Relaxed structures: CoSi2

The crystal structure of CoSi2 was changed from fluorite to MoSi2 type or AlB2 type. The composition was held, and the atoms and the lattice relaxed within each structure's symmetry.

CoSi2 (P6/mmm), unstable to distortion according to a learned potential, relaxed in PBEsol (VASP):
{"group": "P6/mmm", "cell": {"a": 4.123, "c": 2.471}, "sites": [["Co", "1a", 0, 0, 0], ["Si", "2d", "1/3", "2/3", 0.5]]}

CoSi2 (P6/mmm), unstable to distortion according to a learned potential, relaxed in PBE (GPAW):
{"group": "P6/mmm", "cell": {"a": 4.174, "c": 2.5}, "sites": [["Co", "1a", 0, 0, 0], ["Si", "2d", "1/3", "2/3", 0.5]]}
